Sr4Mg3FeF16 (Cm)

The starting structure is that of Ba3SrMg4F16 (Cm), with the Mg on one of its sites replaced by Fe, and Ba replaced by Sr.

VASP relaxed the atoms and the lattice in PBE+U, with PBE PAW potentials (F, Mg, Fe_pv, Sr_sv), a 520 eV cutoff, Gaussian smearing of 0.05 eV, U = 5.3 eV on Fe d and 6×6×6 k-points along the computed cell's own vectors. r2SCAN was run once at that geometry, with no U, from the same starting spins. The spins are collinear and spin–orbit coupling is left out, so no moment has an orbital part. An atom's moment is the part within a sphere round it, so the atoms' moments needn't add up to the cell's. In a test, such moments on V to Ni lay typically 0.2 to 0.4 μB from measured ordered moments.

Computing times, on virtual CPUs of a shared Intel Xeon server
Method | k-points | Work | Runs | Total CPU time
PBE+U (VASP) | 6×6×6 | 1 cell of 24 atoms, relaxed | 4 | 14 h
r2SCAN (VASP) | 6×6×6 | 1 cell of 24 atoms, fixed geometry | 1 | 6.1 h
A total includes any relaxation, mostly from another method's geometry, and further runs for band edges, spin states, other properties or references, whose cells and meshes can differ.

The PBE+U formation energy is against the pure elements, each relaxed by the same method but with no U on Fe. It includes the fitted corrections of Wang et al. (2021) that the Materials Project uses: −0.462 eV for each F and −2.256 eV for each Fe. In a test on known compounds, such values lay typically 0.05 eV per atom from measured enthalpies, and over 0.18 in one case of ten. It doesn't show whether the crystal is stable against other compounds.

Net spin moment of the 24-atom cell: PBE+U gives 4.00 μB, r2SCAN gives 4.00 μB
Formation energy: PBE+U gives −3.865 eV/atom
Volume: PBE+U gives 14.15 Å³ per atom

In PBE+U the state given has parallel spins, and a gap at the computed k-points. Its spins started with sizes of 5 μB on Fe. The crystal was relaxed from a start with parallel spins. No other order was tried, so the true one is left open. The relaxation kept the symmetry of the atoms and their starting spins. Any distortions of under 0.02 Å were then averaged out.

The crystal is monoclinic (Cm). Its 24-atom cell in POSCAR format:
Sr4Mg3FeF16
1.0
0 -4.0215 0
-9.2819 2.0108 -0.1618
-2.3153 2.0108 -9.1353
F Mg Fe Sr
16 3 1 4
Direct
0.1708 0.6212 0.7205
0.1616 0.1189 0.2044
0.8391 0.5367 0.1416
0.8447 0.0391 0.6503
0.0347 0.3004 0.7689
0.0341 0.8034 0.2648
0.9678 0.9778 0.9578
0.9611 0.4726 0.4496
0.5859 0.194 0.9778
0.5898 0.6958 0.4839
0.4134 0.7675 0.0593
0.4129 0.2683 0.5575
0.1999 0.3922 0.0075
0.2039 0.901 0.5068
0.8009 0.7378 0.864
0.797 0.2297 0.3642
0.0821 0.1788 0.9854
0.9155 0.7584 0.0726
0.9153 0.2566 0.574
0.0837 0.675 0.4924
0.6533 0.9735 0.3331
0.3327 0.3947 0.2707
0.3382 0.9032 0.7733
0.6615 0.4783 0.8448

Spin moments in μB, in the same order of atoms:
PBE+U: 0.02 0.00 0.00 0.00 0.00 0.02 0.00 0.03 0.00 0.04 0.00 0.00 0.00 0.02 0.00 0.00 0.00 0.00 0.00 3.78 0.00 0.00 0.00 0.00
r2SCAN: 0.04 0.00 0.00 0.00 0.00 0.03 0.00 0.04 0.00 0.06 0.00 0.00 0.00 0.04 0.00 0.00 0.00 0.00 0.00 3.70 0.00 0.00 0.00 0.00